Relaxed structures: LaCuO3

In LaCuO3, one La atom in 8 was replaced by Mg or Gd. All runs used one cell of 40 atoms, in which the atoms and the lattice relaxed.

Mg substituting for La in LaCuO3 (R-3c), 1 in 8, relaxed in PBEsol:
{"group": "R3", "cell": {"a": 10.862, "c": 13.075}, "sites": [["Cu", "3a", 0, 0, 0.5005], ["Cu", "3a", 0, 0, 0.9964], ["Cu", "9b", 0.0064, 0.5036, 0.9995], ["Cu", "9b", 0.1699, 0.34, 0.8334], ["La", "3a", 0, 0, 0.7496], ["La", "9b", 0.0005, 0.4997, 0.2513], ["La", "9b", 0.1692, 0.3427, 0.0817], ["Mg", "3a", 0, 0, 0.2061], ["O", "9b", 0.0019, 0.8012, 0.2477], ["O", "9b", 0.0035, 0.7228, 0.7471], ["O", "9b", 0.0547, 0.386, 0.9188], ["O", "9b", 0.0574, 0.8879, 0.9145], ["O", "9b", 0.0676, 0.1762, 0.4285], ["O", "9b", 0.1079, 0.4411, 0.4169], ["O", "9b", 0.1629, 0.0503, 0.0828], ["O", "9b", 0.1694, 0.1078, 0.585]]}

Mg substituting for La in LaCuO3 (R-3c), 1 in 8, relaxed in r2SCAN:
{"group": "R3", "cell": {"a": 10.895, "c": 13.19}, "sites": [["Cu", "3a", 0, 0, 0.5007], ["Cu", "3a", 0, 0, 0.9968], ["Cu", "9b", 0.0063, 0.5033, 0.9996], ["Cu", "9b", 0.1697, 0.34, 0.8336], ["La", "3a", 0, 0, 0.7498], ["La", "9b", 0.0008, 0.4997, 0.2511], ["La", "9b", 0.1697, 0.3429, 0.0815], ["Mg", "3a", 0, 0, 0.2042], ["O", "9b", 0.0023, 0.7988, 0.2473], ["O", "9b", 0.0035, 0.7245, 0.7471], ["O", "9b", 0.0561, 0.3872, 0.919], ["O", "9b", 0.0586, 0.8892, 0.9148], ["O", "9b", 0.0687, 0.1752, 0.4275], ["O", "9b", 0.1064, 0.4395, 0.4172], ["O", "9b", 0.1622, 0.0515, 0.0837], ["O", "9b", 0.1693, 0.1061, 0.585]]}

Gd substituting for La in LaCuO3 (R-3c), 1 in 8, spin-polarized, relaxed in PBEsol:
{"group": "R32", "cell": {"a": 10.938, "c": 12.981}, "sites": [["Cu", "6c", 0, 0, 0.2491], ["Cu", "18f", 0.0014, 0.5007, 0.7496], ["Gd", "3a", 0, 0, 0], ["La", "3b", 0, 0, 0.5], ["La", "9d", 0, 0.4998, 0], ["La", "9e", 0, 0.4994, 0.5], ["O", "9d", 0, 0.2792, 0], ["O", "9d", 0, 0.7857, 0], ["O", "9e", 0, 0.2235, 0.5], ["O", "9e", 0, 0.7222, 0.5], ["O", "18f", 0.0551, 0.1642, 0.1641], ["O", "18f", 0.0562, 0.8888, 0.6671]]}

Gd substituting for La in LaCuO3 (R-3c), 1 in 8, spin-polarized, relaxed in r2SCAN:
{"group": "R32", "cell": {"a": 10.971, "c": 13.116}, "sites": [["Cu", "6c", 0, 0, 0.249], ["Cu", "18f", 0.0015, 0.5007, 0.7496], ["Gd", "3a", 0, 0, 0], ["La", "3b", 0, 0, 0.5], ["La", "9d", 0, 0.4998, 0], ["La", "9e", 0, 0.4994, 0.5], ["O", "9d", 0, 0.2775, 0], ["O", "9d", 0, 0.784, 0], ["O", "9e", 0, 0.2251, 0.5], ["O", "9e", 0, 0.7236, 0.5], ["O", "18f", 0.0563, 0.1644, 0.164], ["O", "18f", 0.0576, 0.89, 0.6671]]}
